Relaxed structures: Ti5Ni3

In Ti5Ni3, every Ti atom was replaced by Sc, Zr or Hf. Each began in the structure of Ti5Ni3, and the atoms and the lattice relaxed within its symmetry.

Ti5Ni3 (P4/mmm), relaxed in PBEsol (our DFT code):
{"group": "P4/mmm", "cell": {"a": 2.956, "c": 12.736}, "sites": [["Ni", "1b", 0, 0, 0.5], ["Ni", "2h", 0.5, 0.5, 0.1148], ["Ti", "1a", 0, 0, 0], ["Ti", "2g", 0, 0, 0.2387], ["Ti", "2h", 0.5, 0.5, 0.3809]]}

Ti5Ni3 (P4/mmm), relaxed in vdW-DF3-opt2 (Quantum ESPRESSO):
{"group": "P4/mmm", "cell": {"a": 2.965, "c": 12.81}, "sites": [["Ni", "1b", 0, 0, 0.5], ["Ni", "2h", 0.5, 0.5, 0.1152], ["Ti", "1a", 0, 0, 0], ["Ti", "2g", 0, 0, 0.2389], ["Ti", "2h", 0.5, 0.5, 0.3808]]}

Ti5Ni3 (P4/mmm), relaxed in HSEsol+SOC (our DFT code):
{"group": "P4/mmm", "cell": {"a": 2.925, "c": 12.932}, "sites": [["Ni", "1b", 0, 0, 0.5], ["Ni", "2h", 0.5, 0.5, 0.1077], ["Ti", "1a", 0, 0, 0], ["Ti", "2g", 0, 0, 0.2392], ["Ti", "2h", 0.5, 0.5, 0.3806]]}

Sc5Ni3 (P4/mmm), relaxed in vdW-DF3-opt2 (Quantum ESPRESSO):
{"group": "P4/mmm", "cell": {"a": 3.15, "c": 14.337}, "sites": [["Ni", "1b", 0, 0, 0.5], ["Ni", "2h", 0.5, 0.5, 0.1101], ["Sc", "1a", 0, 0, 0], ["Sc", "2g", 0, 0, 0.2145], ["Sc", "2h", 0.5, 0.5, 0.3943]]}

Sc5Ni3 (P4/mmm), relaxed in r2SCAN (our DFT code):
{"group": "P4/mmm", "cell": {"a": 3.149, "c": 14.715}, "sites": [["Ni", "1b", 0, 0, 0.5], ["Ni", "2h", 0.5, 0.5, 0.1086], ["Sc", "1a", 0, 0, 0], ["Sc", "2g", 0, 0, 0.2116], ["Sc", "2h", 0.5, 0.5, 0.3958]]}

Sc5Ni3 (P4/mmm), relaxed in HSEsol+SOC (our DFT code):
{"group": "P4/mmm", "cell": {"a": 3.108, "c": 14.722}, "sites": [["Ni", "1b", 0, 0, 0.5], ["Ni", "2h", 0.5, 0.5, 0.1089], ["Sc", "1a", 0, 0, 0], ["Sc", "2g", 0, 0, 0.2114], ["Sc", "2h", 0.5, 0.5, 0.3954]]}

Sc5Ni3 (P4/mmm), relaxed in HSE06 (our DFT code):
{"group": "P4/mmm", "cell": {"a": 3.143, "c": 14.845}, "sites": [["Ni", "1b", 0, 0, 0.5], ["Ni", "2h", 0.5, 0.5, 0.1093], ["Sc", "1a", 0, 0, 0], ["Sc", "2g", 0, 0, 0.2116], ["Sc", "2h", 0.5, 0.5, 0.3953]]}

Zr5Ni3 (P4/mmm), unstable to distortion according to a learned potential, relaxed in PBEsol (our DFT code):
{"group": "P4/mmm", "cell": {"a": 3.17, "c": 13.899}, "sites": [["Ni", "1b", 0, 0, 0.5], ["Ni", "2h", 0.5, 0.5, 0.1114], ["Zr", "1a", 0, 0, 0], ["Zr", "2g", 0, 0, 0.2303], ["Zr", "2h", 0.5, 0.5, 0.3851]]}

Zr5Ni3 (P4/mmm), unstable to distortion according to a learned potential, relaxed in vdW-DF3-opt2 (Quantum ESPRESSO):
{"group": "P4/mmm", "cell": {"a": 3.184, "c": 13.959}, "sites": [["Ni", "1b", 0, 0, 0.5], ["Ni", "2h", 0.5, 0.5, 0.1116], ["Zr", "1a", 0, 0, 0], ["Zr", "2g", 0, 0, 0.2305], ["Zr", "2h", 0.5, 0.5, 0.3849]]}

Zr5Ni3 (P4/mmm), unstable to distortion according to a learned potential, relaxed in HSEsol+SOC (our DFT code):
{"group": "P4/mmm", "cell": {"a": 3.176, "c": 13.911}, "sites": [["Ni", "1b", 0, 0, 0.5], ["Ni", "2h", 0.5, 0.5, 0.104], ["Zr", "1a", 0, 0, 0], ["Zr", "2g", 0, 0, 0.2311], ["Zr", "2h", 0.5, 0.5, 0.3848]]}

Zr5Ni3 (P4/mmm), unstable to distortion according to a learned potential, relaxed in HSE06 (our DFT code):
{"group": "P4/mmm", "cell": {"a": 3.204, "c": 14.05}, "sites": [["Ni", "1b", 0, 0, 0.5], ["Ni", "2h", 0.5, 0.5, 0.1037], ["Zr", "1a", 0, 0, 0], ["Zr", "2g", 0, 0, 0.2314], ["Zr", "2h", 0.5, 0.5, 0.3844]]}

Hf5Ni3 (P4/mmm), relaxed in PBEsol (our DFT code):
{"group": "P4/mmm", "cell": {"a": 3.143, "c": 13.737}, "sites": [["Hf", "1a", 0, 0, 0], ["Hf", "2g", 0, 0, 0.2319], ["Hf", "2h", 0.5, 0.5, 0.3838], ["Ni", "1b", 0, 0, 0.5], ["Ni", "2h", 0.5, 0.5, 0.1085]]}

Hf5Ni3 (P4/mmm), relaxed in vdW-DF3-opt2 (Quantum ESPRESSO):
{"group": "P4/mmm", "cell": {"a": 3.149, "c": 13.751}, "sites": [["Hf", "1a", 0, 0, 0], ["Hf", "2g", 0, 0, 0.232], ["Hf", "2h", 0.5, 0.5, 0.3835], ["Ni", "1b", 0, 0, 0.5], ["Ni", "2h", 0.5, 0.5, 0.1087]]}

Hf5Ni3 (P4/mmm), relaxed in HSEsol+SOC (our DFT code):
{"group": "P4/mmm", "cell": {"a": 3.142, "c": 13.805}, "sites": [["Hf", "1a", 0, 0, 0], ["Hf", "2g", 0, 0, 0.2317], ["Hf", "2h", 0.5, 0.5, 0.3835], ["Ni", "1b", 0, 0, 0.5], ["Ni", "2h", 0.5, 0.5, 0.1051]]}

Hf5Ni3 (P4/mmm), relaxed in HSE06 (our DFT code):
{"group": "P4/mmm", "cell": {"a": 3.173, "c": 13.963}, "sites": [["Hf", "1a", 0, 0, 0], ["Hf", "2g", 0, 0, 0.2317], ["Hf", "2h", 0.5, 0.5, 0.383], ["Ni", "1b", 0, 0, 0.5], ["Ni", "2h", 0.5, 0.5, 0.1048]]}

Zr5Ni3 (P4/mmm), held on the lattice of Ti5Ni3, relaxed in PBEsol (our DFT code):
{"group": "P4/mmm", "cell": {"a": 2.956, "c": 12.736}, "sites": [["Ni", "1b", 0, 0, 0.5], ["Ni", "2h", 0.5, 0.5, 0.123], ["Zr", "1a", 0, 0, 0], ["Zr", "2g", 0, 0, 0.2341], ["Zr", "2h", 0.5, 0.5, 0.384]]}

Zr5Ni3 (P4/mmm), held on the lattice of Ti5Ni3, relaxed in vdW-DF3-opt2 (Quantum ESPRESSO):
{"group": "P4/mmm", "cell": {"a": 2.965, "c": 12.812}, "sites": [["Ni", "1b", 0, 0, 0.5], ["Ni", "2h", 0.5, 0.5, 0.1224], ["Zr", "1a", 0, 0, 0], ["Zr", "2g", 0, 0, 0.2339], ["Zr", "2h", 0.5, 0.5, 0.384]]}

Zr5Ni3 (P4/mmm), held on the lattice of Ti5Ni3, relaxed in r2SCAN (our DFT code):
{"group": "P4/mmm", "cell": {"a": 2.977, "c": 12.859}, "sites": [["Ni", "1b", 0, 0, 0.5], ["Ni", "2h", 0.5, 0.5, 0.1212], ["Zr", "1a", 0, 0, 0], ["Zr", "2g", 0, 0, 0.2337], ["Zr", "2h", 0.5, 0.5, 0.3842]]}

Zr5Ni3 (P4/mmm), held on the lattice of Ti5Ni3, relaxed in HSEsol+SOC (our DFT code):
{"group": "P4/mmm", "cell": {"a": 2.925, "c": 12.934}, "sites": [["Ni", "1b", 0, 0, 0.5], ["Ni", "2h", 0.5, 0.5, 0.1226], ["Zr", "1a", 0, 0, 0], ["Zr", "2g", 0, 0, 0.2339], ["Zr", "2h", 0.5, 0.5, 0.3846]]}

Zr5Ni3 (P4/mmm), held on the lattice of Ti5Ni3, relaxed in HSE06 (our DFT code):
{"group": "P4/mmm", "cell": {"a": 2.949, "c": 13.084}, "sites": [["Ni", "1b", 0, 0, 0.5], ["Ni", "2h", 0.5, 0.5, 0.1213], ["Zr", "1a", 0, 0, 0], ["Zr", "2g", 0, 0, 0.2337], ["Zr", "2h", 0.5, 0.5, 0.3846]]}
